Relaxed structures: SiO2

Biaxial strain was applied to SiO2 in the (0001) plane. Positive strain is tensile. The atoms and the rest of the lattice relaxed, so that the only stress is the imposed one.

SiO2 (P3121), -0.75% biaxial strain in the (0001) plane, relaxed in PBE (GPAW):
{"group": "P3_121", "cell": {"a": 4.985, "c": 5.528}, "sites": [["O", "6c", 0.146, 0.7342, 0.4532], ["Si", "3a", 0, 0.4713, "2/3"]]}

SiO2 (P3121), +0.75% biaxial strain in the (0001) plane, relaxed in PBE (GPAW):
{"group": "P3_121", "cell": {"a": 5.06, "c": 5.508}, "sites": [["O", "6c", 0.1573, 0.7434, 0.4597], ["Si", "3a", 0, 0.476, "2/3"]]}

SiO2 (P3121), +1.5% biaxial strain in the (0001) plane, relaxed in PBE (GPAW):
{"group": "P3_121", "cell": {"a": 5.098, "c": 5.5}, "sites": [["O", "6c", 0.1638, 0.7488, 0.4639], ["Si", "3a", 0, 0.4789, "2/3"]]}

SiO2 (P3121), +1.5% biaxial strain in the (0001) plane, other dimensions held, relaxed in PBE (GPAW):
{"group": "P3_121", "cell": {"a": 5.098, "c": 5.518}, "sites": [["O", "6c", 0.1655, 0.7504, 0.4654], ["Si", "3a", 0, 0.4798, "2/3"]]}
